Relaxed structures: PbSe

In PbSe, a fraction x of the Pb atoms was replaced by Ge. Every composition used one cell of 12 atoms with 6 of these sites, and the atoms and the lattice relaxed.

PbSe (P63/mmc), relaxed in r2SCAN:
{"group": "P6_3/mmc", "cell": {"a": 4.229, "c": 7.632}, "sites": [["Pb", "2c", "1/3", "2/3", 0.25], ["Se", "2a", 0, 0, 0]]}

PbSe (P63/mmc), relaxed in PBEsol:
{"group": "P6_3/mmc", "cell": {"a": 4.175, "c": 7.541}, "sites": [["Pb", "2c", "1/3", "2/3", 0.25], ["Se", "2a", 0, 0, 0]]}

PbSe (P63/mmc), relaxed in r2SCAN+rVV10:
{"group": "P6_3/mmc", "cell": {"a": 4.195, "c": 7.607}, "sites": [["Pb", "2c", "1/3", "2/3", 0.25], ["Se", "2a", 0, 0, 0]]}

PbSe (P63/mmc), relaxed in HSE12s:
{"group": "P6_3/mmc", "cell": {"a": 4.229, "c": 7.589}, "sites": [["Pb", "2c", "1/3", "2/3", 0.25], ["Se", "2a", 0, 0, 0]]}

PbSe (P63/mmc), relaxed in HSE06:
{"group": "P6_3/mmc", "cell": {"a": 4.234, "c": 7.596}, "sites": [["Pb", "2c", "1/3", "2/3", 0.25], ["Se", "2a", 0, 0, 0]]}

Pb5GeSe6 (P-62m), unstable to distortion according to a learned potential, relaxed in PBEsol:
{"group": "P-62m", "cell": {"a": 7.128, "c": 7.45}, "sites": [["Ge", "1b", 0, 0, 0.5], ["Pb", "2d", "1/3", "2/3", 0.5], ["Pb", "3f", 0, 0.3376, 0], ["Se", "6i", 0, 0.6856, 0.2576]]}

Pb5GeSe6 (P-62m), unstable to distortion according to a learned potential, relaxed in HSE12s:
{"group": "P-62m", "cell": {"a": 7.226, "c": 7.495}, "sites": [["Ge", "1b", 0, 0, 0.5], ["Pb", "2d", "1/3", "2/3", 0.5], ["Pb", "3f", 0, 0.6664, 0], ["Se", "6i", 0, 0.315, 0.2572]]}

Pb5GeSe6 (P-62m), unstable to distortion according to a learned potential, relaxed in HSE06:
{"group": "P-62m", "cell": {"a": 7.234, "c": 7.503}, "sites": [["Ge", "1a", 0, 0, 0], ["Pb", "2c", "1/3", "2/3", 0], ["Pb", "3g", 0, 0.3338, 0.5], ["Se", "6i", 0, 0.685, 0.2427]]}

PbGe2Se3 (Cmcm), unstable to distortion according to a learned potential, relaxed in PBEsol:
{"group": "Cmcm", "cell": {"a": 11.87, "b": 6.764, "c": 7.159}, "sites": [["Ge", "8g", 0.1649, 0.1646, 0.75], ["Pb", "4c", 0, 0.3449, 0.25], ["Se", "4a", 0, 0, 0], ["Se", "8e", 0.1875, 0.5, 0]]}

PbGe2Se3 (Cmcm), unstable to distortion according to a learned potential, relaxed in r2SCAN+rVV10:
{"group": "Cmcm", "cell": {"a": 11.94, "b": 6.85, "c": 7.204}, "sites": [["Ge", "8g", 0.1667, 0.1609, 0.75], ["Pb", "4c", 0, 0.3422, 0.25], ["Se", "4a", 0, 0, 0], ["Se", "8e", 0.1872, 0.5, 0]]}

PbGe2Se3 (Cmcm), unstable to distortion according to a learned potential, relaxed in HSE12s:
{"group": "Cmcm", "cell": {"a": 11.987, "b": 6.929, "c": 7.194}, "sites": [["Ge", "8g", 0.168, 0.1581, 0.75], ["Pb", "4c", 0, 0.3391, 0.25], ["Se", "4a", 0, 0, 0], ["Se", "8e", 0.1875, 0.5, 0]]}

PbGe2Se3 (Cmcm), unstable to distortion according to a learned potential, relaxed in HSE06:
{"group": "Cmcm", "cell": {"a": 12.002, "b": 6.929, "c": 7.201}, "sites": [["Ge", "8g", 0.1677, 0.1591, 0.75], ["Pb", "4c", 0, 0.3394, 0.25], ["Se", "4a", 0, 0, 0], ["Se", "8e", 0.1874, 0.5, 0]]}

PbGe5Se6 (P-62m), unstable to distortion according to a learned potential, relaxed in PBEsol:
{"group": "P-62m", "cell": {"a": 6.687, "c": 7.084}, "sites": [["Ge", "2d", "1/3", "2/3", 0.5], ["Ge", "3f", 0, 0.6684, 0], ["Pb", "1b", 0, 0, 0.5], ["Se", "6i", 0, 0.3554, 0.244]]}

PbGe5Se6 (P-62m), unstable to distortion according to a learned potential, relaxed in r2SCAN+rVV10:
{"group": "P-62m", "cell": {"a": 6.748, "c": 7.124}, "sites": [["Ge", "2d", "1/3", "2/3", 0.5], ["Ge", "3f", 0, 0.6629, 0], ["Pb", "1b", 0, 0, 0.5], ["Se", "6i", 0, 0.3558, 0.2449]]}

PbGe5Se6 (P-62m), unstable to distortion according to a learned potential, relaxed in HSE12s:
{"group": "P-62m", "cell": {"a": 6.802, "c": 7.111}, "sites": [["Ge", "2c", "1/3", "2/3", 0], ["Ge", "3g", 0, 0.3411, 0.5], ["Pb", "1a", 0, 0, 0], ["Se", "6i", 0, 0.6433, 0.2546]]}

PbGe5Se6 (P-62m), unstable to distortion according to a learned potential, relaxed in HSE06:
{"group": "P-62m", "cell": {"a": 6.805, "c": 7.121}, "sites": [["Ge", "2c", "1/3", "2/3", 0], ["Ge", "3g", 0, 0.6601, 0.5], ["Pb", "1a", 0, 0, 0], ["Se", "6i", 0, 0.3563, 0.2548]]}

GeSe (P63/mmc), relaxed in r2SCAN:
{"group": "P6_3/mmc", "cell": {"a": 3.841, "c": 7.058}, "sites": [["Ge", "2c", "1/3", "2/3", 0.25], ["Se", "2a", 0, 0, 0]]}

GeSe (P63/mmc), relaxed in PBEsol:
{"group": "P6_3/mmc", "cell": {"a": 3.783, "c": 7.001}, "sites": [["Ge", "2c", "1/3", "2/3", 0.25], ["Se", "2a", 0, 0, 0]]}

GeSe (P63/mmc), relaxed in r2SCAN+rVV10:
{"group": "P6_3/mmc", "cell": {"a": 3.808, "c": 7.048}, "sites": [["Ge", "2c", "1/3", "2/3", 0.25], ["Se", "2a", 0, 0, 0]]}

GeSe (P63/mmc), relaxed in HSE12s:
{"group": "P6_3/mmc", "cell": {"a": 3.843, "c": 7.03}, "sites": [["Ge", "2c", "1/3", "2/3", 0.25], ["Se", "2a", 0, 0, 0]]}

GeSe (P63/mmc), relaxed in HSE06:
{"group": "P6_3/mmc", "cell": {"a": 3.846, "c": 7.038}, "sites": [["Ge", "2c", "1/3", "2/3", 0.25], ["Se", "2a", 0, 0, 0]]}
